Computed properties of Pt3S4Se2 (P3m1)

This crystal was modelled from Sn3S4Se2 (P3m1; itself made from SnS2 by substitution) by replacing Sn by Ge, then replacing Ge by Pt.

Our DFT code relaxed the cell in r2SCAN+rVV10, with our DFT code's soft PAW datasets, plane waves to 500 eV, Gaussian smearing of 0.1 eV. That geometry also served for the hybrid HSE06 (VASP) and MGGAC (VASP). A copy was also relaxed with rVV10 (our DFT code).

Computing times, on virtual CPUs of a shared AMD EPYC server
Method | k-points | One run
r2SCAN+rVV10 (our DFT code) | 11×11×2 | 75 s on 1 CPU
rVV10 (our DFT code) | 11×11×2 | 38 s on 1 CPU
r2SCAN (our DFT code) | 11×11×2 | 48 s on 1 CPU
MGGAC (VASP) | 11×11×2 | not given
HSE06 (VASP) | 6×6×1 | not given
One run is the wall time to compute the 9-atom cell from scratch, at fixed geometry with those k-points, plus any analysis of its bands, orbitals and charges, which differs between methods.

Spin-orbit coupling is left out of the properties listed below, though the crystal holds Pt. The formation energy's elemental references include the S8 molecule. MGGAC is a meta-GGA whose exchange comes from a model hole and depends on the kinetic energy density alone.

The crystal is trigonal, P3m1 (No. 156), with a = 3.609 Å, c = 15.543 Å. Its sites are S 1c (2/3, 1/3, 0.2624), 1b (1/3, 2/3, 0.4164), 1c (2/3, 1/3, 0.5787), 1c (2/3, 1/3, 0.9199); Se 1b (1/3, 2/3, 0.0848), 1b (1/3, 2/3, 0.7434); Pt 1a (0, 0, 0.9983), 1a (0, 0, 0.3394), 1a (0, 0, 0.6568).

Property | Method and value
Band gap (eV) | r2SCAN+rVV10 gives 0.42, HSE06 gives 0.77, rVV10 gives 0.00, MGGAC gives 0.69
Formation energy (eV/atom) | r2SCAN+rVV10 gives −0.483, rVV10 gives −0.420
Volume per atom (Å³) | r2SCAN+rVV10 gives 19.48, rVV10 gives 19.97
Bulk modulus (GPa) | rVV10 gives 52
Harmonic-mean electron mass (m_e) | r2SCAN+rVV10 gives 0.257, MGGAC gives 0.309
Harmonic-mean hole mass (m_e) | r2SCAN+rVV10 gives 1.03, MGGAC gives 1.09
Shear modulus (GPa) | rVV10 gives 34

In r2SCAN+rVV10 the valence edge is mainly S p and Se p; the conduction edge is mainly Pt d and S p.

At 0 K, r2SCAN+rVV10 finds no imaginary vibration at the zone centre.